Monoclinic SrSnHgO2Cl2 from first principles

SrSnHgO2Cl2 was built from Pb2HgO2Cl2 (C2/m) by replacing 50% of the Pb by Sn in an ordered pattern, then replacing Pb by Sr.

How was it computed?
Our DFT code relaxed the cell in PBEsol, with our DFT code's soft PAW datasets, plane waves to 420 eV, Gaussian smearing of 0.02 eV. That geometry also served for the hybrid HSE06 (our DFT code). A copy was also relaxed with the machine-learned potential MACE-MPA-0.

Computing times, on virtual CPUs of a shared AMD EPYC server
Method | k-points | One run
PBEsol (our DFT code) | 7×7×4 | 47 s on 1 CPU
r2SCAN (our DFT code) | 7×7×4 | 38 s on 1 CPU
mBEEF (VASP) | 7×7×4 | not given
HSE06 (our DFT code) | 4×4×2 | 52 s on 1 CPU
DD-r2SCANH (our DFT code) | 4×4×2 | 82 s on 1 CPU
MACE-MPA-0 | n/a | under 1 s on 1 CPU
One run is the wall time to compute the 7-atom cell from scratch, at fixed geometry with those k-points, plus any analysis of its bands, orbitals and charges, which differs between methods. One run of DD-r2SCANH (our DFT code) leaves out the run for its permittivity.

Spin-orbit coupling is left out of the properties listed below, though the crystal holds Hg.

Where are the atoms?
{"space_group": "Cm (No. 8)", "abc_angstrom": [11.717, 3.831, 7.735], "angles": [90, 122.74, 90], "sites": [["O", "2a", 0.1981, 0, 0.0681], ["O", "2a", 0.8109, 0, 0.9255], ["Cl", "2a", 0.4, 0, 0.6174], ["Cl", "2a", 0.5528, 0, 0.3248], ["Hg", "2a", 0.0046, 0, 0.9948], ["Sn", "2a", 0.1952, 0, 0.7868], ["Sr", "2a", 0.8384, 0, 0.2825]]}

What is known of its stability?
At 0 K, PBEsol finds no imaginary vibration at the zone centre.

What does the calculation predict?
Property | Method and value
Band gap (eV) | PBEsol gives 2.25, HSE06 gives 3.33
Formation energy (eV/atom) | PBEsol gives −1.599, MACE-MPA-0 gives −1.654
Volume per atom (Å³) | PBEsol gives 20.86, MACE-MPA-0 gives 22.42
Mean static permittivity | PBEsol gives 15.4
Bulk modulus (GPa) | PBEsol gives 39, MACE-MPA-0 gives 33
Harmonic-mean electron mass (m_e) | PBEsol gives 0.799

In PBEsol the gap is indirect; the valence edge is mainly O p and Sn s.